Relaxed structures: MgNiO2

A uniaxial stress strained MgNiO2 along [001]. Positive strain is tensile. The atoms and the rest of the lattice relaxed, so that the only stress is the imposed one.

MgNiO2 (Pmmm), spin-polarized, relaxed in AM05 (VASP):
{"group": "Pmmm", "cell": {"a": 2.936, "b": 2.941, "c": 4.148}, "sites": [["Mg", "1a", 0, 0, 0], ["Ni", "1h", 0.5, 0.5, 0.5], ["O", "1c", 0, 0, 0.5], ["O", "1f", 0.5, 0.5, 0]]}

MgNiO2 (Pmmm), -1.5% uniaxial strain along [001], spin-polarized, relaxed in HSE06 (our DFT code):
{"group": "Pmmm", "cell": {"a": 2.969, "b": 2.971, "c": 4.113}, "sites": [["Mg", "1a", 0, 0, 0], ["Ni", "1h", 0.5, 0.5, 0.5], ["O", "1c", 0, 0, 0.5], ["O", "1f", 0.5, 0.5, 0]]}

MgNiO2 (Pmmm), -1.5% uniaxial strain along [001], spin-polarized, relaxed in PBEsol (our DFT code):
{"group": "Pmmm", "cell": {"a": 2.949, "b": 2.953, "c": 4.087}, "sites": [["Mg", "1a", 0, 0, 0], ["Ni", "1h", 0.5, 0.5, 0.5], ["O", "1c", 0, 0, 0.5], ["O", "1f", 0.5, 0.5, 0]]}

MgNiO2 (Pmmm), -1.5% uniaxial strain along [001], spin-polarized, relaxed in r2SCAN (our DFT code):
{"group": "Pmmm", "cell": {"a": 2.964, "b": 2.967, "c": 4.109}, "sites": [["Mg", "1a", 0, 0, 0], ["Ni", "1h", 0.5, 0.5, 0.5], ["O", "1c", 0, 0, 0.5], ["O", "1f", 0.5, 0.5, 0]]}

MgNiO2 (Pmmm), -1.5% uniaxial strain along [001], spin-polarized, relaxed in AM05 (VASP):
{"group": "Pmmm", "cell": {"a": 2.947, "b": 2.952, "c": 4.086}, "sites": [["Mg", "1a", 0, 0, 0], ["Ni", "1h", 0.5, 0.5, 0.5], ["O", "1c", 0, 0, 0.5], ["O", "1f", 0.5, 0.5, 0]]}

MgNiO2 (Pmmm), -3% uniaxial strain along [001], spin-polarized, relaxed in HSE06 (our DFT code):
{"group": "Pmmm", "cell": {"a": 2.98, "b": 2.982, "c": 4.051}, "sites": [["Mg", "1a", 0, 0, 0], ["Ni", "1h", 0.5, 0.5, 0.5], ["O", "1c", 0, 0, 0.5], ["O", "1f", 0.5, 0.5, 0]]}

MgNiO2 (Pmmm), -3% uniaxial strain along [001], spin-polarized, relaxed in PBEsol (our DFT code):
{"group": "Pmmm", "cell": {"a": 2.96, "b": 2.965, "c": 4.025}, "sites": [["Mg", "1a", 0, 0, 0], ["Ni", "1h", 0.5, 0.5, 0.5], ["O", "1c", 0, 0, 0.5], ["O", "1f", 0.5, 0.5, 0]]}

MgNiO2 (Pmmm), -3% uniaxial strain along [001], spin-polarized, relaxed in r2SCAN (our DFT code):
{"group": "Pmmm", "cell": {"a": 2.975, "b": 2.978, "c": 4.047}, "sites": [["Mg", "1a", 0, 0, 0], ["Ni", "1h", 0.5, 0.5, 0.5], ["O", "1c", 0, 0, 0.5], ["O", "1f", 0.5, 0.5, 0]]}

MgNiO2 (Pmmm), -3% uniaxial strain along [001], spin-polarized, relaxed in AM05 (VASP):
{"group": "Pmmm", "cell": {"a": 2.958, "b": 2.963, "c": 4.023}, "sites": [["Mg", "1a", 0, 0, 0], ["Ni", "1h", 0.5, 0.5, 0.5], ["O", "1c", 0, 0, 0.5], ["O", "1f", 0.5, 0.5, 0]]}

MgNiO2 (Pmmm), -4.5% uniaxial strain along [001], spin-polarized, relaxed in HSE06 (our DFT code):
{"group": "Pmmm", "cell": {"a": 2.993, "b": 2.995, "c": 3.988}, "sites": [["Mg", "1a", 0, 0, 0], ["Ni", "1h", 0.5, 0.5, 0.5], ["O", "1c", 0, 0, 0.5], ["O", "1f", 0.5, 0.5, 0]]}

MgNiO2 (Pmmm), -4.5% uniaxial strain along [001], spin-polarized, relaxed in PBEsol (our DFT code):
{"group": "Pmmm", "cell": {"a": 2.972, "b": 2.977, "c": 3.963}, "sites": [["Mg", "1a", 0, 0, 0], ["Ni", "1h", 0.5, 0.5, 0.5], ["O", "1c", 0, 0, 0.5], ["O", "1f", 0.5, 0.5, 0]]}

MgNiO2 (Pmmm), -4.5% uniaxial strain along [001], spin-polarized, relaxed in r2SCAN (our DFT code):
{"group": "Pmmm", "cell": {"a": 2.987, "b": 2.99, "c": 3.984}, "sites": [["Mg", "1a", 0, 0, 0], ["Ni", "1h", 0.5, 0.5, 0.5], ["O", "1c", 0, 0, 0.5], ["O", "1f", 0.5, 0.5, 0]]}

MgNiO2 (Pmmm), -4.5% uniaxial strain along [001], spin-polarized, relaxed in AM05 (VASP):
{"group": "Pmmm", "cell": {"a": 2.97, "b": 2.975, "c": 3.961}, "sites": [["Mg", "1a", 0, 0, 0], ["Ni", "1h", 0.5, 0.5, 0.5], ["O", "1c", 0, 0, 0.5], ["O", "1f", 0.5, 0.5, 0]]}

MgNiO2 (Pmmm), -4.5% uniaxial strain along [001], other dimensions held, spin-polarized, relaxed in HSE06 (our DFT code):
{"group": "Pmmm", "cell": {"a": 2.958, "b": 2.96, "c": 3.988}, "sites": [["Mg", "1a", 0, 0, 0], ["Ni", "1h", 0.5, 0.5, 0.5], ["O", "1c", 0, 0, 0.5], ["O", "1f", 0.5, 0.5, 0]]}

MgNiO2 (Pmmm), -4.5% uniaxial strain along [001], other dimensions held, spin-polarized, relaxed in PBEsol (our DFT code):
{"group": "Pmmm", "cell": {"a": 2.938, "b": 2.943, "c": 3.963}, "sites": [["Mg", "1a", 0, 0, 0], ["Ni", "1h", 0.5, 0.5, 0.5], ["O", "1c", 0, 0, 0.5], ["O", "1f", 0.5, 0.5, 0]]}

MgNiO2 (Pmmm), -4.5% uniaxial strain along [001], other dimensions held, spin-polarized, relaxed in r2SCAN (our DFT code):
{"group": "Pmmm", "cell": {"a": 2.953, "b": 2.956, "c": 3.984}, "sites": [["Mg", "1a", 0, 0, 0], ["Ni", "1h", 0.5, 0.5, 0.5], ["O", "1c", 0, 0, 0.5], ["O", "1f", 0.5, 0.5, 0]]}

MgNiO2 (Pmmm), -4.5% uniaxial strain along [001], other dimensions held, spin-polarized, relaxed in AM05 (VASP):
{"group": "Pmmm", "cell": {"a": 2.936, "b": 2.941, "c": 3.961}, "sites": [["Mg", "1a", 0, 0, 0], ["Ni", "1h", 0.5, 0.5, 0.5], ["O", "1c", 0, 0, 0.5], ["O", "1f", 0.5, 0.5, 0]]}
